Relaxed structures: TaPdGe

In TaPdGe, every Pd atom was replaced by Co, Ni, Ru or Pt. Each began in the structure of TaPdGe, and the atoms and the lattice relaxed within its symmetry.

TaPdGe (P4/nmm), unstable to distortion according to a learned potential, relaxed in PBE (VASP):
{"group": "P4/nmm", "origin": 2, "cell": {"a": 3.9, "c": 6.791}, "sites": [["Ge", "2c", 0.25, 0.25, 0.6919], ["Pd", "2c", 0.25, 0.25, 0.3121], ["Ta", "2a", 0.25, 0.75, 0]]}

TaPdGe (P4/nmm), unstable to distortion according to a learned potential, relaxed in PBEsol (Quantum ESPRESSO):
{"group": "P4/nmm", "origin": 2, "cell": {"a": 3.841, "c": 6.705}, "sites": [["Ge", "2c", 0.25, 0.25, 0.6904], ["Pd", "2c", 0.25, 0.25, 0.313], ["Ta", "2a", 0.25, 0.75, 0]]}

TaPdGe (P4/nmm), unstable to distortion according to a learned potential, relaxed in r2SCAN+rVV10 (VASP):
{"group": "P4/nmm", "origin": 2, "cell": {"a": 3.859, "c": 6.733}, "sites": [["Ge", "2c", 0.25, 0.25, 0.6931], ["Pd", "2c", 0.25, 0.25, 0.3153], ["Ta", "2a", 0.25, 0.75, 0]]}

TaPtGe (P4/nmm), unstable to distortion according to a learned potential, relaxed in PBEsol (Quantum ESPRESSO):
{"group": "P4/nmm", "origin": 2, "cell": {"a": 3.889, "c": 6.618}, "sites": [["Ge", "2c", 0.25, 0.25, 0.6812], ["Pt", "2c", 0.25, 0.25, 0.3002], ["Ta", "2a", 0.25, 0.75, 0]]}

TaPtGe (P4/nmm), unstable to distortion according to a learned potential, relaxed in r2SCAN+rVV10 (VASP):
{"group": "P4/nmm", "origin": 2, "cell": {"a": 3.904, "c": 6.64}, "sites": [["Ge", "2c", 0.25, 0.25, 0.6826], ["Pt", "2c", 0.25, 0.25, 0.3017], ["Ta", "2a", 0.25, 0.75, 0]]}

TaCoGe (P4/nmm), held on the lattice of TaPdGe, spin-polarized, relaxed in PBE (VASP):
{"group": "P4/nmm", "origin": 2, "cell": {"a": 3.9, "c": 6.791}, "sites": [["Co", "2c", 0.25, 0.25, 0.2903], ["Ge", "2c", 0.25, 0.25, 0.6761], ["Ta", "2a", 0.25, 0.75, 0]]}
